Relaxed structures: TaS2

The amount of I in TaS2 was varied, by putting it in place of one S atom (site 1 of 4) in cells of 54, 24 and 6 atoms. In each cell the atoms and the lattice relaxed.

I substituting for S (site 1 of 4) in TaS2 (R3m), 2.78% I, relaxed in r2SCAN+rVV10:
54
Lattice="-5.0372 8.7197 -0.003 5.0328 8.7171 0 1.675 -0.9671 -12.1444" pbc="T T T"
S -1.624 8.713 -10.651
S 1.616 8.712 -10.651
S 3.328 11.678 -10.651
S 1.708 14.484 -10.651
S 1.7 2.96 -10.649
S -0.004 5.813 -10.641
S 3.319 5.764 -10.649
S -0.005 11.625 -10.649
I 5.031 8.718 -10.43
S -0.006 3.846 -7.578
S 3.368 3.867 -7.624
S -1.69 6.787 -7.566
S 1.699 6.799 -7.578
S 0.01 9.704 -7.607
S 1.667 12.573 -7.607
S 1.675 0.972 -7.545
S 5.028 6.78 -7.545
S 3.347 9.69 -7.549
Ta 0.038 5.789 -6.053
Ta 1.741 2.958 -6.035
Ta 3.341 5.73 -6.035
Ta 1.634 8.737 -6.026
Ta 5.021 8.724 -6.011
Ta -1.625 8.768 -6.042
Ta -0.02 11.634 -6.039
Ta 3.316 11.65 -6.026
Ta 1.659 14.457 -6.042
S -1.685 6.784 -4.562
S -0.002 3.858 -4.509
S 1.69 6.79 -4.509
S -3.36 9.692 -4.509
S 0.002 9.706 -4.469
S 3.349 9.689 -4.487
S -1.67 12.587 -4.453
S 1.661 12.579 -4.469
S -0.008 15.498 -4.509
S -1.677 4.916 -1.738
S -3.292 7.712 -1.74
S -0.064 7.71 -1.738
S 1.69 4.835 -1.546
S -1.679 10.667 -1.546
S -0.012 13.555 -1.546
S -0.031 1.917 -1.427
S 3.357 7.785 -1.427
S 1.711 10.634 -1.424
Ta -1.676 3.255 -0.066
Ta -3.287 5.852 -0.086
Ta -0.068 5.85 -0.085
Ta -4.733 8.544 -0.07
Ta 1.376 8.541 -0.066
Ta -1.679 8.637 -0.086
Ta 1.681 2.904 -0.037
Ta 3.358 5.809 -0.037
Ta -0.003 11.624 -0.038

I substituting for S (site 1 of 4) in TaS2 (R3m), 2.78% I, relaxed in rVV10:
54
Lattice="-5.0961 8.826 -0.0003 5.0955 8.8257 0 1.6983 -0.9805 -12.1337" pbc="T T T"
S 1.724 2.994 -10.618
S 3.365 5.835 -10.618
S 0.001 5.883 -10.578
S -1.64 8.818 -10.617
S 1.641 8.819 -10.618
S 0.001 11.766 -10.613
S 3.374 11.82 -10.618
S 1.734 14.662 -10.617
I 5.097 8.825 -10.396
S 1.702 0.986 -7.569
S -0.003 3.907 -7.608
S 3.405 3.917 -7.611
S -1.7 6.865 -7.605
S 1.711 6.874 -7.608
S 5.092 6.858 -7.569
S 0.013 9.811 -7.603
S 3.388 9.811 -7.571
S 1.701 12.734 -7.603
Ta 0.027 5.868 -6.053
Ta 1.713 2.97 -6.03
Ta 3.38 5.857 -6.03
Ta -1.675 8.84 -6.039
Ta 1.693 8.82 -6.02
Ta 5.086 8.831 -6.006
Ta -0.008 11.772 -6.035
Ta 3.399 11.775 -6.02
Ta 1.698 14.681 -6.039
S 0.003 3.923 -4.472
S -1.692 6.86 -4.521
S 1.699 6.862 -4.472
S -3.389 9.811 -4.474
S 0.005 9.813 -4.465
S 3.392 9.809 -4.451
S -1.69 12.743 -4.457
S 1.695 12.74 -4.465
S -0.001 15.681 -4.474
S -1.697 4.977 -1.76
S -3.332 7.807 -1.761
S -0.063 7.807 -1.76
S 1.705 4.899 -1.559
S -1.697 10.791 -1.561
S -0.003 13.725 -1.561
S -0.032 1.94 -1.444
S 3.399 7.883 -1.444
S 1.735 10.766 -1.443
Ta -1.697 3.296 -0.065
Ta -3.309 5.934 -0.076
Ta -0.086 5.933 -0.076
Ta -4.787 8.647 -0.066
Ta 1.393 8.647 -0.065
Ta -1.698 8.724 -0.076
Ta 1.706 2.941 -0.041
Ta 3.401 5.877 -0.041
Ta -0.004 11.769 -0.042

I substituting for S (site 1 of 4) in TaS2 (R3m), 6.25% I, relaxed in r2SCAN+rVV10:
{"group": "R3m", "cell": {"a": 6.747, "c": 36.777}, "sites": [["I", "3a", 0, 0, 0.2852], ["S", "3a", 0, 0, 0.4549], ["S", "3a", 0, 0, 0.5413], ["S", "3a", 0, 0, 0.7158], ["S", "9b", 0.0021, 0.5011, 0.4568], ["S", "9b", 0.0041, 0.5021, 0.5394], ["S", "9b", 0.1689, 0.3379, 0.0413], ["S", "9b", 0.1693, 0.3387, 0.6265], ["Ta", "3a", 0, 0, 0.0033], ["Ta", "3a", 0, 0, 0.1648], ["Ta", "9b", 0.012, 0.506, 0.1646], ["Ta", "9b", 0.1869, 0.3739, 0.3358]]}

I substituting for S (site 1 of 4) in TaS2 (R3m), 6.25% I, relaxed in rVV10:
{"group": "R3m", "cell": {"a": 6.825, "c": 36.761}, "sites": [["I", "3a", 0, 0, 0.2842], ["S", "3a", 0, 0, 0.4545], ["S", "3a", 0, 0, 0.5417], ["S", "3a", 0, 0, 0.7163], ["S", "9b", 0.0016, 0.5008, 0.4561], ["S", "9b", 0.0039, 0.502, 0.54], ["S", "9b", 0.169, 0.3379, 0.0421], ["S", "9b", 0.1691, 0.3382, 0.626], ["Ta", "3a", 0, 0, 0.0034], ["Ta", "3a", 0, 0, 0.1647], ["Ta", "9b", 0.0096, 0.5048, 0.1646], ["Ta", "9b", 0.186, 0.3721, 0.3359]]}

I substituting for S (site 1 of 4) in TaS2 (R3m), 25% I, relaxed in r2SCAN+rVV10:
6
Lattice="-1.7053 2.9536 0 -1.7053 -2.9536 0 0 -1.9691 12.4495" pbc="T T T"
I -1.705 0.985 1.755
S -1.705 -0.985 4.822
Ta -1.705 0.985 6.349
S -1.705 -0.985 7.865
S -1.705 -2.954 10.715
Ta -1.705 0.985 12.141

I substituting for S (site 1 of 4) in TaS2 (R3m), 25% I, relaxed in rVV10:
6
Lattice="-1.726 2.9895 0 -1.726 -2.9895 0 0 -1.993 12.5359" pbc="T T T"
I -1.726 0.996 1.785
S -1.726 -0.996 4.854
Ta -1.726 0.996 6.402
S -1.726 -0.996 7.94
S -1.726 -2.989 10.76
Ta -1.726 0.996 12.21
